Relaxed structures: Zr3PtS8

One point defect at a time was put into Zr3PtS8: Pt-on-Zr antisite; O interstitial. The perfect cell has 24 atoms. Its lattice was held, and the atoms relaxed.

A neutral Pt-on-Zr antisite in Zr3PtS8 (R-3m), 24-atom cell, relaxed in PBE (Quantum ESPRESSO):
{"group": "C2/m", "cell": {"a": 12.837, "b": 7.412, "c": 12.265, "beta": 110.42}, "sites": [["Pt", "2a", 0, 0, 0], ["Pt", "4i", 0.2487, 0.5, 0.7483], ["S", "4i", 0.1186, 0, 0.8801], ["S", "4i", 0.1257, 0.5, 0.376], ["S", "4i", 0.1304, 0.5, 0.8694], ["S", "4i", 0.1309, 0, 0.368], ["S", "8j", 0.1247, 0.2173, 0.1279], ["S", "8j", 0.1299, 0.2599, 0.6306], ["Zr", "2d", 0, 0.5, 0.5], ["Zr", "4e", 0.25, 0.25, 0], ["Zr", "4f", 0.25, 0.25, 0.5]]}

A neutral O interstitial in Zr3PtS8 (R-3m), 24-atom cell, spin-polarized, relaxed in PBE (Quantum ESPRESSO):
{"group": "R-3m", "cell": {"a": 7.412, "c": 34.483}, "sites": [["O", "3b", 0, 0, 0.5], ["Pt", "6c", 0, 0, 0.2511], ["S", "6c", 0, 0, 0.1255], ["S", "6c", 0, 0, 0.3746], ["S", "18h", 0.0127, 0.5063, 0.3766], ["S", "18h", 0.0165, 0.5083, 0.8773], ["Zr", "9d", 0, 0.5, 0.5], ["Zr", "9e", 0, 0.5, 0]]}
